Cs4NaLiB2P4 (Cm)

Cs4NaLiB2P4 was built from K2NaBP2 (C2/m) by replacing 50% of the Na by Li in an ordered pattern, then replacing K by Cs.

Method
VASP relaxed the cell in r2SCAN, with PBE PAW potentials (Li_sv, B, Na_pv, P, Cs_sv), a 520 eV cutoff, Gaussian smearing of 0.02 eV. That geometry also served for G0W0@HSE06 (VASP). A copy was also relaxed with PBEsol (VASP).

Computing times, on virtual CPUs of a shared Intel Xeon server
Method | k-points | One run
r2SCAN (VASP) | 6×6×3 | not given
PBEsol (VASP) | 6×6×3 | not given
v2-sregTM (VASP) | 6×6×3 | not given
r2SCAN+rVV10 (VASP) | 6×6×3 | not given
HSE06 (Quantum ESPRESSO) | 3×3×1 | 5.5 min on 8 CPUs
DD-RSH-CAM (VASP) | 3×3×1 | not given
G0W0@HSE06 (VASP) | 2×2×1 | not given
evGW0@r2SCAN (VASP) | 2×2×1 | not given
One run is the wall time to compute the 12-atom cell from scratch, at fixed geometry with those k-points, plus any analysis of its bands, orbitals and charges, which differs between methods. One run of DD-RSH-CAM (VASP) leaves out the run for its permittivity.

The G0W0@HSE06 gap is rough, as its basis and k-mesh aren't fully converged. The formation energy's elemental references include orthorhombic P. Optical values are for the mean permittivity over polarisations, from direct transitions, broadened by 0.1 eV or more, and lack excitons, local fields and phonons. They have a k-mesh of their own (8×8×4), which can leave them a few per cent off. For G0W0@HSE06 they come from the transitions of r2SCAN, all moved by the difference between the direct gaps, which can jump by a few tenths of an eV where that gap changes its k-point or its bands. The onset of absorption is not the band gap. In tests on known crystals, it was typically 23% too low in PBEsol and 8% too low in r2SCAN. In tests on transparent crystals, the index at 589 nm was typically 11% too high in PBEsol and 6% too high in r2SCAN.

Structure
The crystal is monoclinic (Cm). Its primitive cell in extended XYZ format, in Å:
12
Lattice="6.2926 -2.6754 -0.1683 6.2926 2.6754 -0.1683 -6.5133 0 11.1678" pbc="T T T"
B 6.036 0 10.761
B -3.185 0 5.673
Li -3.114 0 9.73
Na 9.028 0 1.102
P -2.383 0 4.099
P -3.987 0 7.245
P 1.612 0 0.596
P 4.404 0 10.079
Cs 1.347 0 4.374
Cs 4.853 0 6.511
Cs 0.741 0 8.95
Cs 5.237 0 1.787

Properties
Property | r2SCAN | G0W0@HSE06 | PBEsol
Band gap (eV) | 2.06 | 3.25 | 1.65
Formation energy (eV/atom) | −0.559 | n/a | −0.395
Volume per atom (Å³) | 30.85 | n/a | 29.51
Onset of strong absorption (10 per μm), in eV | 2.42 | 3.55 | 2.04
Reflectance at 589 nm (%) | 22.4 | 14.8 | 32.8
Refractive index at 589 nm | 2.80 | 2.25 | 3.54

In r2SCAN the gap is indirect; the valence edge is mainly P p. The self-consistent evGW0@r2SCAN in the program VASP gives a band gap of 3.25 eV.

Stability
At 0 K, the machine-learned potential SevenNet-l3i5 finds no imaginary vibration in a supercell of 48 atoms.